Relaxed structures: InAl2N3

One point defect at a time was put into InAl2N3: Al vacancy (site 1 of 2); Al vacancy (site 2 of 2). The perfect cell has 36 atoms. Its lattice was held, and the atoms relaxed.

A neutral Al vacancy (site 1 of 2) in InAl2N3 (P63mc), 36-atom cell, spin-polarized, relaxed in PBEsol (VASP):
{"group": "P31m", "cell": {"a": 5.612, "c": 15.917}, "sites": [["Al", "1a", 0, 0, 0.8281], ["Al", "2b", "1/3", "2/3", 0.1762], ["Al", "2b", "1/3", "2/3", 0.8265], ["Al", "3c", 0, 0.6632, 0.3273], ["Al", "3c", 0, 0.6679, 0.6735], ["In", "1a", 0, 0, 0.5008], ["In", "2b", "1/3", "2/3", 0.5026], ["In", "3c", 0, 0.6642, 0.0033], ["N", "1a", 0, 0, 0.3059], ["N", "1a", 0, 0, 0.6378], ["N", "1a", 0, 0, 0.947], ["N", "2b", "1/3", "2/3", 0.2943], ["N", "2b", "1/3", "2/3", 0.6391], ["N", "2b", "1/3", "2/3", 0.9431], ["N", "3c", 0, 0.5998, 0.1326], ["N", "3c", 0, 0.6647, 0.4459], ["N", "3c", 0, 0.6682, 0.7917]]}
